Relaxed structures: CuInS2

Films of CuInS2 with (11-20) faces were cut to different thicknesses. Each has the bulk's composition, and bare surfaces. Indices refer to the conventional cell of the ordered crystal (R3m). The in-plane lattice was held at the bulk's, and all atoms relaxed.

CuInS2 (R3m), relaxed in r2SCAN+D4:
{"group": "R3m", "cell": {"a": 3.902, "c": 19.089}, "sites": [["Cu", "3a", 0, 0, 0.0003], ["In", "3a", 0, 0, 0.5194], ["S", "3a", 0, 0, 0.1254], ["S", "3a", 0, 0, 0.6447]]}

The (11-20) surface of CuInS2 (R3m), 3.9 Å film, relaxed in r2SCAN:
8
Lattice="6.7791 -0.0055 0 -2.2598 6.3998 0 0 0 14.9414" pbc="T T F"
S 5.737 1.262 6.212
S 1.07 3.976 6.513
In 1.77 6.217 7.112
Cu -1.081 3.188 7.291
Cu -2.211 6.388 7.651
In 2.9 3.017 7.83
S 2.2 0.776 8.428
S 4.607 4.461 8.73

The (11-20) surface of CuInS2 (R3m), 3.9 Å film, relaxed in PBEsol:
8
Lattice="6.7344 0.0003 0 -2.2395 6.3423 0 0 0 14.9414" pbc="T T F"
S 5.705 1.265 6.22
S 1.04 3.921 6.505
In 1.76 6.158 7.111
Cu -1.046 3.179 7.29
Cu 0.074 0.008 7.652
In 2.879 2.986 7.83
S 2.16 0.75 8.436
S 4.585 4.436 8.721

The (11-20) surface of CuInS2 (R3m), 3.9 Å film, relaxed in r2SCAN+D4:
8
Lattice="6.7504 -0.0058 0 -2.2506 6.3736 0 0 0 14.9414" pbc="T T F"
S 5.712 1.26 6.202
S 1.065 3.953 6.501
In 1.763 6.188 7.111
Cu -1.076 3.181 7.291
Cu -2.202 6.368 7.651
In 2.889 3.002 7.83
S 2.19 0.766 8.441
S 4.587 4.447 8.739

The (11-20) surface of CuInS2 (R3m), 5.8 Å film, relaxed in r2SCAN:
12
Lattice="6.7791 -0.0055 0 -2.2598 6.3998 0 0 0 16.8828" pbc="T T F"
S 5.934 1.066 6.325
S 1.138 3.948 6.374
In 1.675 6.281 6.737
Cu -0.856 3.135 7.097
Cu 6.514 0.317 8.441
S 2.216 0.76 8.441
In 2.411 3.265 8.441
S 4.606 4.323 8.441
Cu -0.856 3.135 9.785
In 1.675 6.281 10.146
S 1.138 3.948 10.509
S 5.934 1.066 10.557

The (11-20) surface of CuInS2 (R3m), 5.8 Å film, relaxed in PBEsol:
12
Lattice="6.7344 0.0003 0 -2.2395 6.3423 0 0 0 16.8828" pbc="T T F"
S 5.914 1.06 6.343
S 1.12 3.903 6.369
In 1.664 6.232 6.761
Cu -0.84 3.106 7.11
Cu 6.497 0.324 8.441
S 2.157 0.749 8.441
In 2.39 3.249 8.441
S 4.593 4.3 8.441
Cu -0.84 3.106 9.773
In 1.664 6.232 10.121
S 5.914 1.06 10.54
S 1.12 3.903 10.514

The (11-20) surface of CuInS2 (R3m), 5.8 Å film, relaxed in r2SCAN+D4:
12
Lattice="6.7504 -0.0058 0 -2.2506 6.3736 0 0 0 16.8828" pbc="T T F"
S 5.916 1.059 6.321
S 1.135 3.926 6.368
In 1.665 6.256 6.734
Cu -0.857 3.123 7.099
Cu 6.489 0.327 8.441
S 2.203 0.752 8.441
In 2.398 3.252 8.441
S 4.587 4.312 8.441
Cu -0.857 3.123 9.784
In 1.665 6.256 10.149
S 1.135 3.926 10.514
S 5.916 1.059 10.562

The (11-20) surface of CuInS2 (R3m), 7.8 Å film, relaxed in r2SCAN:
16
Lattice="6.7791 -0.0055 0 -2.2598 6.3998 0 0 0 18.8241" pbc="T T F"
S 5.982 1.13 6.248
S 1.132 4.003 6.378
In 1.809 6.298 6.87
Cu -0.836 3.15 7.141
Cu 6.612 0.116 8.221
In 2.454 3.223 8.303
S 2.227 0.728 8.407
S 4.65 4.234 8.567
S 5.78 1.034 10.257
S 1.097 3.928 10.418
In 3.584 0.023 10.521
Cu 5.482 3.316 10.604
Cu -1.966 6.35 11.683
In 2.939 3.098 11.955
S 2.262 0.803 12.446
S 4.853 4.33 12.576

The (11-20) surface of CuInS2 (R3m), 7.8 Å film, relaxed in PBEsol:
16
Lattice="6.7344 0.0003 0 -2.2395 6.3423 0 0 0 18.8241" pbc="T T F"
S 5.96 1.128 6.281
S 1.113 3.956 6.386
In 1.803 6.242 6.903
Cu -0.819 3.126 7.171
Cu 6.592 0.135 8.245
In 2.436 3.195 8.317
S 2.176 0.708 8.414
S 4.632 4.213 8.581
S 5.752 1.042 10.244
S 1.056 3.879 10.41
In 3.555 0.024 10.508
Cu 5.472 3.306 10.579
Cu -1.939 6.297 11.653
In 2.923 3.071 11.921
S 2.233 0.784 12.438
S 4.841 4.299 12.544

The (11-20) surface of CuInS2 (R3m), 7.8 Å film, relaxed in r2SCAN+D4:
16
Lattice="6.7504 -0.0058 0 -2.2506 6.3736 0 0 0 18.8241" pbc="T T F"
S 5.962 1.125 6.243
S 1.129 3.982 6.376
In 1.802 6.272 6.872
Cu -0.836 3.137 7.151
Cu 6.587 0.125 8.221
In 2.442 3.206 8.304
S 2.214 0.718 8.41
S 4.63 4.222 8.574
S 5.756 1.035 10.25
S 1.088 3.905 10.414
In 3.567 0.02 10.52
Cu 5.461 3.312 10.603
Cu -1.961 6.324 11.673
In 2.927 3.085 11.952
S 2.254 0.795 12.448
S 4.837 4.312 12.582

The (11-20) surface of CuInS2 (R3m), 9.7 Å film, relaxed in r2SCAN:
20
Lattice="6.7791 -0.0055 0 -2.2598 6.3998 0 0 0 20.7655" pbc="T T F"
S 6.021 1.097 6.28
S 1.174 3.979 6.372
In 1.817 6.281 6.822
Cu -0.792 3.133 7.113
Cu 6.591 0.146 8.301
In 2.493 3.252 8.344
S 2.23 0.749 8.374
S 4.69 4.246 8.494
In 3.615 0.064 10.383
S 5.855 0.97 10.383
Cu 5.593 3.25 10.383
S 1.089 3.951 10.383
S 4.69 4.246 12.271
S 2.23 0.749 12.392
In 2.493 3.252 12.422
Cu 6.591 0.146 12.464
Cu -0.792 3.133 13.653
In 1.817 6.281 13.943
S 1.174 3.979 14.394
S 6.021 1.097 14.485

The (11-20) surface of CuInS2 (R3m), 9.7 Å film, relaxed in PBEsol:
20
Lattice="6.7344 0.0003 0 -2.2395 6.3423 0 0 0 20.7655" pbc="T T F"
S 5.999 1.086 6.336
S 1.156 3.928 6.38
In 1.788 6.234 6.844
Cu -0.773 3.106 7.151
Cu 6.584 0.154 8.339
S 2.176 0.736 8.389
In 2.474 3.231 8.36
S 4.676 4.221 8.52
In 3.594 0.076 10.383
S 5.843 0.975 10.383
Cu 5.566 3.228 10.383
S 1.057 3.912 10.383
S 4.676 4.221 12.246
Cu 6.584 0.154 12.426
S 2.176 0.736 12.377
In 2.474 3.231 12.405
Cu -0.773 3.106 13.614
In 1.788 6.234 13.921
S 5.999 1.086 14.429
S 1.156 3.928 14.385

The (11-20) surface of CuInS2 (R3m), 9.7 Å film, relaxed in r2SCAN+D4:
20
Lattice="6.7504 -0.0058 0 -2.2506 6.3736 0 0 0 20.7655" pbc="T T F"
S 6.001 1.09 6.281
S 1.171 3.956 6.374
In 1.808 6.254 6.827
Cu -0.792 3.119 7.125
Cu 6.567 0.156 8.31
In 2.481 3.235 8.349
S 2.216 0.74 8.38
S 4.669 4.235 8.502
In 3.601 0.06 10.383
S 5.833 0.971 10.383
Cu 5.566 3.242 10.383
S 1.081 3.93 10.383
S 4.669 4.235 12.264
S 2.216 0.74 12.385
In 2.481 3.235 12.416
Cu 6.567 0.156 12.455
Cu -0.792 3.119 13.64
In 1.808 6.254 13.939
S 1.171 3.956 14.392
S 6.001 1.09 14.484
